Relaxed structures: SrZnBiH

One point defect at a time was put into SrZnBiH: H vacancy; Sr vacancy. The perfect cell has 36 atoms. Its lattice was held, and the atoms relaxed.

SrZnBiH (P3m1), relaxed in r2SCAN (our DFT code):
{"group": "P3m1", "cell": {"a": 4.526, "c": 5.082}, "sites": [["Bi", "1b", "1/3", "2/3", 0.4586], ["H", "1c", "2/3", "1/3", 0.9433], ["Sr", "1a", 0, 0, 0.002], ["Zn", "1c", "2/3", "1/3", 0.6116]]}

SrZnBiH (P3m1), relaxed in vdW-DF3-opt1 (Quantum ESPRESSO):
{"group": "P3m1", "cell": {"a": 4.493, "c": 4.958}, "sites": [["Bi", "1c", "2/3", "1/3", 0.5477], ["H", "1b", "1/3", "2/3", 0.046], ["Sr", "1a", 0, 0, 0.0029], ["Zn", "1b", "1/3", "2/3", 0.388]]}

A neutral H vacancy in SrZnBiH (P3m1), 36-atom cell, relaxed in r2SCAN (our DFT code):
{"group": "R3m", "cell": {"a": 13.578, "c": 15.246}, "sites": [["Bi", "9b", 0.2187, 0.1094, 0.068], ["Bi", "9b", 0.2217, 0.1108, 0.738], ["Bi", "9b", 0.222, 0.444, 0.0693], ["H", "3a", 0, 0, 0.2419], ["H", "3a", 0, 0, 0.5759], ["H", "18c", 0.0012, 0.3341, 0.2421], ["Sr", "9b", 0.1047, 0.5523, 0.5527], ["Sr", "9b", 0.1106, 0.2212, 0.5553], ["Sr", "9b", 0.1109, 0.2219, 0.2221], ["Zn", "3a", 0, 0, 0.0047], ["Zn", "3a", 0, 0, 0.3525], ["Zn", "3a", 0, 0, 0.6869], ["Zn", "18c", 0.0003, 0.3346, 0.353]]}

A neutral H vacancy in SrZnBiH (P3m1), 36-atom cell, relaxed in PBEsol (our DFT code):
{"group": "R3m", "cell": {"a": 13.478, "c": 14.886}, "sites": [["Bi", "9b", 0.2171, 0.1086, 0.0688], ["Bi", "9b", 0.2216, 0.1108, 0.7396], ["Bi", "9b", 0.2219, 0.4438, 0.0706], ["H", "3a", 0, 0, 0.2392], ["H", "3a", 0, 0, 0.5731], ["H", "18c", 0.0015, 0.3343, 0.2394], ["Sr", "9b", 0.103, 0.5515, 0.5534], ["Sr", "9b", 0.1105, 0.221, 0.5567], ["Sr", "9b", 0.111, 0.222, 0.2238], ["Zn", "3a", 0, 0, 0.0006], ["Zn", "3a", 0, 0, 0.3529], ["Zn", "3a", 0, 0, 0.6872], ["Zn", "18c", 0.0003, 0.335, 0.3534]]}

A neutral H vacancy in SrZnBiH (P3m1), 36-atom cell, relaxed in vdW-DF3-opt1 (Quantum ESPRESSO):
{"group": "R3m", "cell": {"a": 13.478, "c": 14.873}, "sites": [["Bi", "9b", 0.216, 0.108, 0.069], ["Bi", "9b", 0.2216, 0.1108, 0.7407], ["Bi", "9b", 0.2219, 0.4438, 0.0712], ["H", "3a", 0, 0, 0.2387], ["H", "3a", 0, 0, 0.573], ["H", "18c", 0.0019, 0.3344, 0.2392], ["Sr", "9b", 0.1015, 0.5508, 0.5531], ["Sr", "9b", 0.1104, 0.2208, 0.557], ["Sr", "9b", 0.111, 0.2221, 0.2241], ["Zn", "3a", 0, 0, 0.3527], ["Zn", "3a", 0, 0, 0.6874], ["Zn", "3a", 0, 0, 0.9957], ["Zn", "18c", 0.0004, 0.3354, 0.3535]]}

A neutral Sr vacancy in SrZnBiH (P3m1), 36-atom cell, relaxed in r2SCAN (our DFT code):
{"group": "R3m", "cell": {"a": 13.578, "c": 15.246}, "sites": [["Bi", "9b", 0.1104, 0.2208, 0.8516], ["Bi", "9b", 0.1106, 0.5553, 0.8487], ["Bi", "9b", 0.111, 0.5555, 0.1805], ["H", "9b", 0.2131, 0.4261, 0.6817], ["H", "9b", 0.2214, 0.1107, 0.6867], ["H", "9b", 0.222, 0.4439, 0.0194], ["Sr", "3a", 0, 0, 0.3333], ["Sr", "3a", 0, 0, 0.6685], ["Sr", "18c", 0.0011, 0.3334, 0.6673], ["Zn", "9b", 0.2095, 0.1047, 0.12], ["Zn", "9b", 0.2203, 0.1101, 0.7975], ["Zn", "9b", 0.2219, 0.4438, 0.1298]]}

A neutral Sr vacancy in SrZnBiH (P3m1), 36-atom cell, relaxed in PBEsol (our DFT code):
{"group": "R3m", "cell": {"a": 13.478, "c": 14.886}, "sites": [["Bi", "9b", 0.1108, 0.5554, 0.1822], ["Bi", "9b", 0.111, 0.2219, 0.8533], ["Bi", "9b", 0.111, 0.2221, 0.183], ["H", "9b", 0.2122, 0.4244, 0.6775], ["H", "9b", 0.2214, 0.1107, 0.6843], ["H", "9b", 0.2222, 0.4444, 0.017], ["Sr", "3a", 0, 0, 0.3356], ["Sr", "3a", 0, 0, 0.6702], ["Sr", "18c", 0.0009, 0.334, 0.3355], ["Zn", "9b", 0.2095, 0.1047, 0.1186], ["Zn", "9b", 0.2198, 0.1099, 0.7983], ["Zn", "9b", 0.2218, 0.4436, 0.1305]]}

A neutral Sr vacancy in SrZnBiH (P3m1), 36-atom cell, relaxed in vdW-DF3-opt1 (Quantum ESPRESSO):
{"group": "R3m", "cell": {"a": 13.478, "c": 14.873}, "sites": [["Bi", "9b", 0.1107, 0.5553, 0.1828], ["Bi", "9b", 0.1108, 0.5554, 0.8503], ["Bi", "9b", 0.111, 0.222, 0.8536], ["H", "9b", 0.2121, 0.4242, 0.6777], ["H", "9b", 0.2215, 0.1108, 0.6835], ["H", "9b", 0.2222, 0.4444, 0.0163], ["Sr", "3a", 0, 0, 0.3354], ["Sr", "3a", 0, 0, 0.6701], ["Sr", "18c", 0.0005, 0.3338, 0.3358], ["Zn", "9b", 0.2084, 0.1042, 0.1186], ["Zn", "9b", 0.2195, 0.1098, 0.7978], ["Zn", "9b", 0.222, 0.444, 0.1303]]}
